Crystal record: Sc4Ga3Ge (Pmm2)

The starting structure is a calculated one from the Alexandria database (agm006102531).

We optimised the atoms and lattice with plane-wave r2SCAN in VASP, keeping the symmetry. We then ran r2SCAN-L (VASP) on the result. For comparison we relaxed it with PBEsol (GPAW) and the machine-learned potential MACE-MPA-0.

Computing times, on virtual CPUs of a shared Intel Xeon server
Method | k-points | One run
r2SCAN (VASP) | 10×10×4 | not given
r2SCAN (GPAW) | 10×10×4 | 33 min on 8 CPUs
PBEsol (GPAW) | 10×10×4 | 18 min on 6 CPUs
r2SCAN-L (VASP) | 10×10×4 | not given
MACE-MPA-0 | n/a | under 1 s on 1 CPU
One run is the wall time to compute the 8-atom cell from scratch, at fixed geometry with those k-points, plus any analysis of its bands, orbitals and charges, which differs between methods.

r2SCAN-L is an orbital-free form of r2SCAN, which takes the density's Laplacian in place of the kinetic energy density. The density of states is a broadened average over interpolated bands, and can be 20% or more from the value at the Fermi level itself.

{"space_group": "Pmm2 (No. 25)", "abc_angstrom": [3.824, 4.066, 10.153], "angles": [90, 90, 90], "sites": [["Sc", "1a", 0, 0, 0.9996], ["Sc", "1b", 0, 0.5, 0.4999], ["Sc", "1c", 0.5, 0, 0.2746], ["Sc", "1d", 0.5, 0.5, 0.7759], ["Ga", "1a", 0, 0, 0.7204], ["Ga", "1b", 0, 0.5, 0.2208], ["Ga", "1c", 0.5, 0, 0.5562], ["Ge", "1d", 0.5, 0.5, 0.0538]]}

Formation energy (eV/atom): r2SCAN gives −0.767, PBEsol gives −0.714, MACE-MPA-0 gives −0.686
Volume per atom (Å³): r2SCAN gives 19.73, PBEsol gives 19.28, MACE-MPA-0 gives 19.85
Bulk modulus (GPa): MACE-MPA-0 gives 76
Density of states at E_F (states/eV per atom): r2SCAN gives 0.73, PBEsol gives 0.79, r2SCAN-L gives 0.79

It has no band gap in r2SCAN, and the states at the Fermi level are mainly Sc d.

At 0 K, MACE-MPA-0 finds no imaginary vibration in a supercell of 32 atoms.